Relaxed structures: W2MoS3Se3

Sheets with different numbers of layers were taken from layered W2MoS3Se3, stacked as in the bulk. Each sheet stands free in vacuum, and its atoms and in-plane lattice relaxed.

W2MoS3Se3 (Cm), relaxed in PBE+D3(BJ) (VASP):
{"group": "Cm", "cell": {"a": 12.602, "b": 3.22, "c": 9.709, "beta": 121.61}, "sites": [["Mo", "2a", 0.1678, 0.5, 0.3353], ["S", "2a", 0.0034, 0, 0.2517], ["S", "2a", 0.1629, 0.5, 0.5797], ["S", "2a", 0.3877, 0.5, 0.5287], ["Se", "2a", 0.0623, 0.5, 0.8553], ["Se", "2a", 0.2366, 0, 0.1962], ["Se", "2a", 0.3236, 0, 0.9193], ["W", "2a", 0.0022, 0, 0.0041], ["W", "2a", 0.3282, 0, 0.661]]}

A sheet of W2MoS3Se3 (Cm), 2 layers, relaxed in PBE+D3(BJ) (VASP):
18
Lattice="8.5099 -0.0002 0 -0.6092 3.1621 0 0 0 22.6574" pbc="T T F"
Se 0.65 1.765 6.482
Se 6.062 2.808 6.523
S 3.664 0.706 6.678
Mo 1.853 0.357 8.209
W 7.338 1.414 8.209
W 4.223 2.453 8.241
S 0.643 1.764 9.74
S 3.633 0.7 9.796
Se 6.098 2.815 9.912
Se 0.062 0.012 12.749
Se 5.47 1.054 12.798
S 2.465 2.115 12.936
W 3.632 0.7 14.503
Mo 0.654 1.766 14.473
W 6.138 2.822 14.479
S 0.052 0.01 16.005
S 2.436 2.109 16.056
Se 5.506 1.061 16.19
